Relaxed structures: Ba3Nb2O8

In Ba3Nb2O8, one Ba atom in 6 (4-fold site) was replaced by Zr or Hf. All runs used one cell of 26 atoms, in which the atoms and the lattice relaxed.

Zr substituting for Ba (4-fold site) in Ba3Nb2O8 (R-3m), 1 in 6, spin-polarized, relaxed in r2SCAN:
26
Lattice="3.0179 -5.2271 0 -6.0358 0 0 -3.0179 1.7424 -13.7193" pbc="T T T"
O -3.018 -1.742 -13.432
Nb -6.036 0 -12.538
O -6.036 -1.687 -11.791
O -7.497 0.844 -11.791
O -4.574 0.844 -11.791
Ba -3.018 -1.742 -10.999
Ba 0 -3.485 -9.619
O -3.018 -3.467 -8.941
O -4.511 -0.88 -8.941
O -1.525 -0.88 -8.941
Nb -6.036 0 -8.366
O 0 -3.485 -6.953
Ba -3.018 -1.742 -6.787
O -6.036 0 -6.551
Nb 0 -3.485 -5.104
O -4.446 -2.567 -4.404
O -1.59 -2.567 -4.404
O -3.018 -0.093 -4.404
Ba -6.036 0 -4.011
Zr -3.018 -1.742 -3.056
O -1.522 -4.364 -2.09
O 1.522 -4.364 -2.09
O 0 -1.727 -2.09
Nb 0 -3.485 -1.542
O -3.018 -1.742 -0.739
Ba -6.036 0 -0.122

Zr substituting for Ba (4-fold site) in Ba3Nb2O8 (R-3m), 1 in 6, spin-polarized, relaxed in PBEsol (doubtful):
26
Lattice="2.9895 -5.178 0 -5.9791 0 0 -2.9895 1.726 -13.607" pbc="T T T"
O -2.99 -1.726 -13.319
Nb -5.979 0 -12.438
O -5.979 -1.683 -11.685
O -7.437 0.842 -11.685
O -4.521 0.842 -11.685
Ba -2.99 -1.726 -10.91
Ba 0 -3.452 -9.548
O -2.99 -3.417 -8.872
O -4.454 -0.881 -8.872
O -1.525 -0.881 -8.872
Nb -5.979 0 -8.305
O 0 -3.452 -6.904
Ba -2.99 -1.726 -6.74
O -5.979 0 -6.494
Nb 0 -3.452 -5.065
O -4.402 -2.541 -4.348
O -1.577 -2.541 -4.348
O -2.99 -0.095 -4.348
Ba -5.979 0 -3.982
Zr -2.99 -1.726 -3.019
O -1.524 -4.332 -2.077
O 1.524 -4.332 -2.077
O 0 -1.692 -2.077
Nb 0 -3.452 -1.539
O -2.99 -1.726 -0.753
Ba -5.979 0 -0.123

Zr substituting for Ba (4-fold site) in Ba3Nb2O8 (R-3m), 1 in 6, spin-polarized, relaxed in r2SCAN+D3(BJ):
26
Lattice="2.998 -5.1926 0 -5.9959 0 0 -2.998 1.7309 -13.7124" pbc="T T T"
O -2.998 -1.731 -13.428
Nb -5.996 0 -12.524
O -5.996 -1.684 -11.775
O -7.454 0.842 -11.775
O -4.538 0.842 -11.775
Ba -2.998 -1.731 -10.997
Ba 0 -3.462 -9.615
O -2.998 -3.436 -8.939
O -4.475 -0.878 -8.939
O -1.521 -0.878 -8.939
Nb -5.996 0 -8.361
O 0 -3.462 -6.956
Ba -2.998 -1.731 -6.78
O -5.996 0 -6.547
Nb 0 -3.462 -5.108
O -4.419 -2.551 -4.407
O -1.577 -2.551 -4.407
O -2.998 -0.09 -4.407
Ba -5.996 0 -4.018
Zr -2.998 -1.731 -3.034
O -1.519 -4.339 -2.094
O 1.519 -4.339 -2.094
O 0 -1.707 -2.094
Nb 0 -3.462 -1.545
O -2.998 -1.731 -0.73
Ba -5.996 0 -0.121

Hf substituting for Ba (4-fold site) in Ba3Nb2O8 (R-3m), 1 in 6, spin-polarized, relaxed in r2SCAN:
26
Lattice="3.0386 -5.2629 0 -6.0771 0 0 -3.0386 1.7543 -13.6211" pbc="T T T"
O -3.039 -1.754 -13.326
Nb -6.077 0 -12.502
O -6.077 -1.68 -11.743
O -7.532 0.84 -11.743
O -4.623 0.84 -11.743
Ba -3.039 -1.754 -10.911
Ba 0 -3.509 -9.557
O -3.039 -3.498 -8.878
O -4.549 -0.882 -8.878
O -1.528 -0.882 -8.878
Nb -6.077 0 -8.31
O 0 -3.509 -6.951
Ba -3.039 -1.754 -6.737
O -6.077 0 -6.495
Nb 0 -3.509 -5.092
O -4.427 -2.556 -4.277
O -1.65 -2.556 -4.277
O -3.039 -0.151 -4.277
Ba -6.077 0 -3.967
Hf -3.039 -1.754 -3.095
O -1.53 -4.392 -2.051
O 1.53 -4.392 -2.051
O 0 -1.741 -2.051
Nb 0 -3.509 -1.531
O -3.039 -1.754 -0.821
Ba -6.077 0 -0.124

Hf substituting for Ba (4-fold site) in Ba3Nb2O8 (R-3m), 1 in 6, spin-polarized, relaxed in PBEsol (doubtful):
26
Lattice="2.9959 -5.189 0 -5.9917 0 0 -2.9959 1.7297 -13.5581" pbc="T T T"
O -2.996 -1.73 -13.265
Nb -5.992 0 -12.426
O -5.992 -1.677 -11.664
O -7.444 0.838 -11.664
O -4.54 0.838 -11.664
Ba -2.996 -1.73 -10.867
Ba 0 -3.459 -9.512
O -2.996 -3.426 -8.843
O -4.465 -0.882 -8.843
O -1.527 -0.882 -8.843
Nb -5.992 0 -8.276
O 0 -3.459 -6.883
Ba -2.996 -1.73 -6.713
O -5.992 0 -6.468
Nb 0 -3.459 -5.043
O -4.395 -2.537 -4.285
O -1.597 -2.537 -4.285
O -2.996 -0.115 -4.285
Ba -5.992 0 -3.963
Hf -2.996 -1.73 -3.037
O -1.526 -4.341 -2.06
O 1.526 -4.341 -2.06
O 0 -1.697 -2.06
Nb 0 -3.459 -1.533
O -2.996 -1.73 -0.805
Ba -5.992 0 -0.128

Hf substituting for Ba (4-fold site) in Ba3Nb2O8 (R-3m), 1 in 6, spin-polarized, relaxed in r2SCAN+D3(BJ):
26
Lattice="3.0176 -5.2267 0 -6.0353 0 0 -3.0176 1.7422 -13.617" pbc="T T T"
O -3.018 -1.742 -13.327
Nb -6.035 0 -12.491
O -6.035 -1.675 -11.73
O -7.486 0.838 -11.73
O -4.584 0.838 -11.73
Ba -3.018 -1.742 -10.912
Ba 0 -3.484 -9.556
O -3.018 -3.466 -8.878
O -4.511 -0.88 -8.878
O -1.525 -0.88 -8.878
Nb -6.035 0 -8.307
O 0 -3.484 -6.959
Ba -3.018 -1.742 -6.731
O -6.035 0 -6.492
Nb 0 -3.484 -5.101
O -4.4 -2.541 -4.273
O -1.635 -2.541 -4.273
O -3.018 -0.146 -4.273
Ba -6.035 0 -3.975
Hf -3.018 -1.742 -3.082
O -1.528 -4.367 -2.054
O 1.528 -4.367 -2.054
O 0 -1.72 -2.054
Nb 0 -3.484 -1.536
O -3.018 -1.742 -0.815
Ba -6.035 0 -0.122
